Relaxed structures: SnGe3Te4

In SnGe3Te4, every Sn atom was replaced by Mn, Cu or Pb. Each began in the structure of SnGe3Te4, and the atoms and the lattice relaxed within its symmetry.

PbGe3Te4 (Cmmm), unstable to distortion according to a learned potential, relaxed in PBE (VASP):
{"group": "Cmmm", "cell": {"a": 8.733, "b": 12.321, "c": 4.345}, "sites": [["Ge", "2c", 0, 0.5, 0.5], ["Ge", "4e", 0.25, 0.25, 0], ["Pb", "2d", 0, 0, 0.5], ["Te", "4g", 0.2321, 0.5, 0], ["Te", "4j", 0, 0.2588, 0.5]]}
